Computed properties of ZrNiSi4 (P2/c)

ZrNiSi4 was derived from TiNiSi4 (P2/c; itself made from TiSi2 by substitution) by replacing Ti by Zr.

Method
Structure relaxed by PBEsol in the program VASP. Relaxed separately: the machine-learned potential MACE-MPA-0.

Computing times, on virtual CPUs of a shared server
Method | k-points | One run
PBEsol (VASP) | 5×7×5 | 3.4 min on 1 CPU
r2SCAN (VASP) | 5×7×5 | 5 min on 4 CPUs
MACE-MPA-0 | n/a | under 1 s on 1 CPU
One run is the wall time to compute the 12-atom cell from scratch, at fixed geometry with those k-points, plus any analysis of its bands, orbitals and charges, which differs between methods.

The cell's proportions changed by 32% as it relaxed. A machine-learned potential finds that this structure, once disturbed, distorts and gains at least 44 meV per atom. The density of states is a broadened average over interpolated bands, and can be 20% or more from the value at the Fermi level itself. The properties listed below are for a state with no moment on Ni.

Structure
The crystal is monoclinic (P2/c). Its primitive cell in POSCAR format:
ZrNiSi4
1.0
5.4419 0 0.7251
0 5.1369 0
0.5721 0 6.5701
Si Zr Ni
8 2 2
Direct
0.6089 0.1991 0.4773
0.3911 0.1991 0.0227
0.1322 0.3552 0.3713
0.8678 0.3552 0.1287
0.1322 0.6448 0.8713
0.8678 0.6448 0.6287
0.6089 0.8009 0.9773
0.3911 0.8009 0.5227
0 0.1375 0.75
0 0.8625 0.25
0.5 0.5318 0.25
0.5 0.4682 0.75

Properties
Formation energy (eV/atom): PBEsol gives −0.385, MACE-MPA-0 gives −0.302
Volume per atom (Å³): PBEsol gives 15.13, MACE-MPA-0 gives 15.33
Density of states within 0.4 eV of E_F (states/eV per atom): PBEsol gives 0.30

It has no band gap in PBEsol, and the states at the Fermi level are mainly Zr d, Si p and Ni d.

Stability
At 0 K, MACE-MPA-0 finds it unstable, with imaginary vibration at the zone centre (down to 77i cm⁻¹).